Relaxed structures: GeSi3

A uniaxial stress strained GeSi3 along [100]. Positive strain is tensile. Indices refer to the conventional cell of the ordered crystal (Cm). On the cubic axes of the simpler crystal in which Si and Ge aren't told apart, [100] is of the type <211>. The atoms and the rest of the lattice relaxed, so that the only stress is the imposed one.

GeSi3 (Cm), -1.5% uniaxial strain along [100], relaxed in PBEsol (GPAW):
{"group": "Cm", "cell": {"a": 19.885, "b": 3.907, "c": 6.726, "beta": 108.91}, "sites": [["Ge", "2a", 0.2477, 0.5, 0.747], ["Ge", "2a", 0.2498, 0, 0.2497], ["Ge", "2a", 0.3772, 0.5, 0.8776], ["Si", "2a", 0.0424, 0.5, 0.8751], ["Si", "2a", 0.0426, 0, 0.3769], ["Si", "2a", 0.0818, 0.5, 0.2478], ["Si", "2a", 0.0824, 0, 0.7495], ["Si", "2a", 0.2062, 0.5, 0.3719], ["Si", "2a", 0.2064, 0, 0.8741], ["Si", "2a", 0.3773, 0, 0.3776], ["Si", "2a", 0.418, 0.5, 0.2557], ["Si", "2a", 0.4183, 0, 0.7473]]}

GeSi3 (Cm), -0.75% uniaxial strain along [100], relaxed in PBEsol (GPAW):
{"group": "Cm", "cell": {"a": 20.037, "b": 3.898, "c": 6.729, "beta": 109.19}, "sites": [["Ge", "2a", 0.2478, 0.5, 0.7473], ["Ge", "2a", 0.25, 0, 0.2501], ["Ge", "2a", 0.377, 0.5, 0.8772], ["Si", "2a", 0.0422, 0.5, 0.8748], ["Si", "2a", 0.0424, 0, 0.3766], ["Si", "2a", 0.082, 0.5, 0.248], ["Si", "2a", 0.0826, 0, 0.7497], ["Si", "2a", 0.2061, 0.5, 0.3717], ["Si", "2a", 0.2062, 0, 0.8739], ["Si", "2a", 0.3771, 0, 0.3773], ["Si", "2a", 0.4181, 0.5, 0.2558], ["Si", "2a", 0.4184, 0, 0.7475]]}

GeSi3 (Cm), +0.75% uniaxial strain along [100], relaxed in PBEsol (GPAW):
{"group": "Cm", "cell": {"a": 20.252, "b": 3.883, "c": 6.735, "beta": 109.03}, "sites": [["Ge", "2a", 0.1233, 0, 0.1231], ["Ge", "2a", 0.2497, 0.5, 0.7504], ["Ge", "2a", 0.2519, 0, 0.2518], ["Si", "2a", 0.0813, 0.5, 0.9104], ["Si", "2a", 0.0816, 0, 0.4193], ["Si", "2a", 0.1231, 0.5, 0.6229], ["Si", "2a", 0.2941, 0.5, 0.4617], ["Si", "2a", 0.2942, 0, 0.9598], ["Si", "2a", 0.4171, 0.5, 0.5845], ["Si", "2a", 0.4177, 0, 0.0839], ["Si", "2a", 0.4579, 0.5, 0.2918], ["Si", "2a", 0.4581, 0, 0.7904]]}

GeSi3 (Cm), +1.5% uniaxial strain along [100], relaxed in PBEsol (GPAW):
{"group": "Cm", "cell": {"a": 20.313, "b": 3.876, "c": 6.738, "beta": 108.57}, "sites": [["Ge", "2a", 0.1235, 0, 0.123], ["Ge", "2a", 0.2496, 0.5, 0.7505], ["Ge", "2a", 0.2518, 0, 0.2519], ["Si", "2a", 0.0811, 0.5, 0.9103], ["Si", "2a", 0.0815, 0, 0.4191], ["Si", "2a", 0.1232, 0.5, 0.6228], ["Si", "2a", 0.2942, 0.5, 0.4618], ["Si", "2a", 0.2943, 0, 0.9599], ["Si", "2a", 0.417, 0.5, 0.5845], ["Si", "2a", 0.4175, 0, 0.0839], ["Si", "2a", 0.4581, 0.5, 0.2919], ["Si", "2a", 0.4582, 0, 0.7905]]}

GeSi3 (Cm), +1.5% uniaxial strain along [100], other dimensions held, relaxed in PBEsol (GPAW):
{"group": "Cm", "cell": {"a": 20.38, "b": 3.889, "c": 6.744, "beta": 108.83}, "sites": [["Ge", "2a", 0.1235, 0, 0.1231], ["Ge", "2a", 0.2496, 0.5, 0.7504], ["Ge", "2a", 0.2518, 0, 0.2518], ["Si", "2a", 0.0811, 0.5, 0.9103], ["Si", "2a", 0.0815, 0, 0.4192], ["Si", "2a", 0.1232, 0.5, 0.6229], ["Si", "2a", 0.2942, 0.5, 0.4618], ["Si", "2a", 0.2943, 0, 0.9599], ["Si", "2a", 0.417, 0.5, 0.5844], ["Si", "2a", 0.4175, 0, 0.0838], ["Si", "2a", 0.4581, 0.5, 0.2919], ["Si", "2a", 0.4582, 0, 0.7905]]}
